Computed properties of Pd3Au5 (P4mm)

This crystal was built from Ni3Au5 (Pmm2; itself made from Au by substitution) by replacing Ni by Pd.

Method
VASP relaxed the cell in PBE, with PBE PAW potentials (Pd, Au), a 450 eV cutoff, Gaussian smearing of 0.1 eV. A copy was also relaxed with the machine-learned potential PET-OMat-S.

Computing times, on virtual CPUs of a shared server
Method | k-points | One run
PBE (VASP) | 12×12×3 | 1.9 min on 2 CPUs
r2SCAN (VASP) | 12×12×3 | 6.3 min on 8 CPUs
PET-OMat-S | n/a | under 1 s on 1 CPU
One run is the wall time to compute the 8-atom cell from scratch, at fixed geometry with those k-points, plus any analysis of its bands, orbitals and charges, which differs between methods.

The density of states is a broadened average over interpolated bands, and can be 20% or more from the value at the Fermi level itself.

Properties
Property | PBE | PET-OMat-S
Formation energy (eV/atom) | −0.055 | −0.075
Volume per atom (Å³) | 16.92 | 16.89
Bulk modulus (GPa) | n/a | 149
Density of states at E_F (states/eV per atom) | 0.58 | n/a

It has no band gap in PBE, and the states at the Fermi level are mainly Pd d.

Stability
At 0 K, PET-OMat-S finds no imaginary vibration in a supercell of 32 atoms.

Structure
The crystal is tetragonal (P4mm). Its primitive cell in fractional coordinates:
a, b, c = 2.887, 2.887, 16.231 Å; α, β, γ = 90°, 90°, 90°
Pd 0 0 0.9948
Pd 0 0 0.502
Pd 0.5 0.5 0.8779
Au 0 0 0.2486
Au 0.5 0.5 0.6243
Au 0 0 0.7552
Au 0.5 0.5 0.1173
Au 0.5 0.5 0.3798